Relaxed structures: MoPt6Ni5

The outermost plane of Ni on both faces of a (001) film of MoPt6Ni5 was replaced by Fe, Co or Pd. The film has 24 atoms in its cell. They relaxed, at the in-plane lattice that an earlier step gave it.

A (001) film of MoPt6Ni5, about 11 Å thick ({110} on the underlying tetragonal axes), spin-polarized, relaxed in PBEsol:
24
Lattice="3.7988 0 0 0 7.276 0 0 0 22.5481" pbc="T T F"
Pt 1.899 1.731 6.556
Ni 0 3.638 6.64
Pt 1.899 5.545 6.556
Ni 0 0 6.657
Mo 1.899 3.638 8.329
Pt 0 1.79 8.435
Pt 0 5.486 8.435
Ni 1.899 0 8.466
Ni 0 0 10.34
Pt 1.899 1.815 10.34
Ni 0 3.638 10.253
Pt 1.899 5.461 10.34
Pt 0 1.823 12.208
Ni 1.899 3.638 12.208
Pt 0 5.453 12.208
Ni 1.899 0 12.295
Pt 1.899 1.848 14.113
Ni 0 3.638 14.082
Pt 1.899 5.428 14.113
Mo 0 0 14.219
Ni 1.899 0 15.908
Ni 1.899 3.638 15.891
Pt 0 1.907 15.992
Pt 0 5.369 15.992

A (001) film of MoPt6Ni5, about 11 Å thick ({110} on the underlying tetragonal axes), spin-polarized, relaxed in r2SCAN (doubtful):
24
Lattice="3.7988 0 0 0 7.276 0 0 0 22.5481" pbc="T T F"
Pt 1.899 1.727 6.48
Pt 1.899 5.549 6.48
Ni 0 0 6.58
Ni 0 3.638 6.574
Mo 1.899 3.638 8.252
Ni 1.899 0 8.424
Pt 0 1.782 8.391
Pt 0 5.494 8.391
Ni 0 3.638 10.25
Ni 0 0 10.315
Pt 1.899 1.834 10.326
Pt 1.899 5.442 10.326
Pt 0 1.804 12.222
Ni 1.899 3.638 12.233
Pt 0 5.472 12.222
Ni 1.899 0 12.298
Ni 0 3.638 14.124
Pt 1.899 1.856 14.158
Pt 1.899 5.42 14.158
Mo 0 0 14.296
Ni 1.899 0 15.974
Ni 1.899 3.638 15.969
Pt 0 1.911 16.068
Pt 0 5.365 16.068

A (001) film of MoPt6Ni5, about 11 Å thick ({110} on the underlying tetragonal axes), with Fe for the outermost Ni, spin-polarized, relaxed in PBEsol:
24
Lattice="3.7988 0 0 0 7.276 0 0 0 22.4372" pbc="T T F"
Fe 0 0 6.488
Pt 1.899 1.757 6.474
Fe 0 3.638 6.467
Pt 1.899 5.519 6.474
Mo 1.899 3.638 8.342
Ni 1.899 0 8.36
Pt 0 1.789 8.359
Pt 0 5.487 8.359
Ni 0 3.638 10.201
Ni 0 0 10.308
Pt 1.899 1.794 10.277
Pt 1.899 5.482 10.277
Ni 1.899 3.638 12.13
Ni 1.899 0 12.236
Pt 0 1.844 12.16
Pt 0 5.432 12.16
Mo 0 0 14.095
Pt 1.899 1.849 14.078
Ni 0 3.638 14.077
Pt 1.899 5.427 14.078
Fe 1.899 3.638 15.949
Fe 1.899 0 15.97
Pt 0 1.881 15.963
Pt 0 5.395 15.963

A (001) film of MoPt6Ni5, about 11 Å thick ({110} on the underlying tetragonal axes), with Fe for the outermost Ni, spin-polarized, relaxed in r2SCAN (doubtful):
24
Lattice="3.7988 0 0 0 7.276 0 0 0 22.4372" pbc="T T F"
Fe 0 3.638 6.306
Fe 0 0 6.37
Pt 1.899 1.772 6.392
Pt 1.899 5.504 6.392
Ni 1.899 0 8.311
Pt 0 1.787 8.311
Mo 1.899 3.638 8.333
Pt 0 5.489 8.311
Ni 0 3.638 10.17
Ni 0 0 10.291
Pt 1.899 1.788 10.267
Pt 1.899 5.488 10.267
Ni 1.899 3.638 12.146
Pt 0 1.85 12.17
Pt 0 5.426 12.17
Ni 1.899 0 12.267
Mo 0 0 14.105
Pt 1.899 1.851 14.126
Ni 0 3.638 14.126
Pt 1.899 5.425 14.126
Pt 0 1.866 16.045
Pt 0 5.41 16.045
Fe 1.899 0 16.132
Fe 1.899 3.638 16.068

A (001) film of MoPt6Ni5, about 11 Å thick ({110} on the underlying tetragonal axes), with Co for the outermost Ni, spin-polarized, relaxed in PBEsol:
24
Lattice="3.7988 0 0 0 7.276 0 0 0 22.4372" pbc="T T F"
Pt 1.899 1.719 6.492
Pt 1.899 5.557 6.492
Co 0 0 6.559
Co 0 3.638 6.589
Mo 1.899 3.638 8.263
Ni 1.899 0 8.398
Pt 0 1.789 8.374
Pt 0 5.487 8.374
Ni 0 3.638 10.207
Ni 0 0 10.294
Pt 1.899 1.811 10.281
Pt 1.899 5.465 10.281
Ni 1.899 3.638 12.143
Ni 1.899 0 12.23
Pt 0 1.827 12.156
Pt 0 5.449 12.156
Ni 0 3.638 14.039
Pt 1.899 1.849 14.063
Pt 1.899 5.427 14.063
Mo 0 0 14.174
Co 1.899 0 15.848
Pt 0 1.919 15.946
Co 1.899 3.638 15.878
Pt 0 5.357 15.946

A (001) film of MoPt6Ni5, about 11 Å thick ({110} on the underlying tetragonal axes), with Co for the outermost Ni, spin-polarized, relaxed in r2SCAN:
24
Lattice="3.7988 0 0 0 7.276 0 0 0 22.4372" pbc="T T F"
Co 0 0 6.434
Pt 1.899 1.781 6.405
Co 0 3.638 6.374
Pt 1.899 5.495 6.405
Ni 1.899 0 8.316
Pt 0 1.787 8.322
Mo 1.899 3.638 8.319
Pt 0 5.489 8.322
Ni 0 3.638 10.143
Ni 0 0 10.304
Pt 1.899 1.776 10.268
Pt 1.899 5.5 10.268
Ni 1.899 3.638 12.133
Pt 0 1.862 12.169
Pt 0 5.414 12.169
Ni 1.899 0 12.294
Mo 0 0 14.118
Pt 1.899 1.851 14.115
Ni 0 3.638 14.121
Pt 1.899 5.425 14.115
Pt 0 1.857 16.032
Co 1.899 3.638 16.003
Pt 0 5.419 16.032
Co 1.899 0 16.063

A (001) film of MoPt6Ni5, about 11 Å thick ({110} on the underlying tetragonal axes), with Pd for the outermost Ni, spin-polarized, relaxed in PBEsol:
24
Lattice="3.7988 0 0 0 7.276 0 0 0 22.4372" pbc="T T F"
Pd 0 0 6.329
Pd 0 3.638 6.348
Pt 1.899 1.776 6.485
Pt 1.899 5.5 6.485
Mo 1.899 3.638 8.312
Ni 1.899 0 8.383
Pt 0 1.775 8.386
Pt 0 5.501 8.386
Ni 0 3.638 10.176
Ni 0 0 10.3
Pt 1.899 1.804 10.284
Pt 1.899 5.472 10.284
Ni 1.899 3.638 12.138
Pt 0 1.834 12.153
Pt 0 5.442 12.153
Ni 1.899 0 12.261
Mo 0 0 14.126
Pt 1.899 1.863 14.051
Ni 0 3.638 14.054
Pt 1.899 5.413 14.051
Pt 0 1.862 15.952
Pt 0 5.414 15.952
Pd 1.899 0 16.089
Pd 1.899 3.638 16.109

A (001) film of MoPt6Ni5, about 11 Å thick ({110} on the underlying tetragonal axes), with Pd for the outermost Ni, spin-polarized, relaxed in r2SCAN (doubtful):
24
Lattice="3.7988 0 0 0 7.276 0 0 0 22.4372" pbc="T T F"
Pd 0 0 6.239
Pd 0 3.638 6.26
Pt 1.899 1.776 6.41
Pt 1.899 5.5 6.41
Mo 1.899 3.638 8.24
Ni 1.899 0 8.33
Pt 0 1.771 8.343
Pt 0 5.505 8.343
Ni 0 3.638 10.168
Ni 0 0 10.268
Pt 1.899 1.822 10.271
Pt 1.899 5.454 10.271
Pt 0 1.816 12.166
Ni 1.899 3.638 12.17
Pt 0 5.46 12.166
Ni 1.899 0 12.269
Pt 1.899 1.867 14.094
Ni 0 3.638 14.107
Pt 1.899 5.409 14.094
Mo 0 0 14.197
Pt 0 1.862 16.027
Pt 0 5.414 16.027
Pd 1.899 0 16.177
Pd 1.899 3.638 16.198
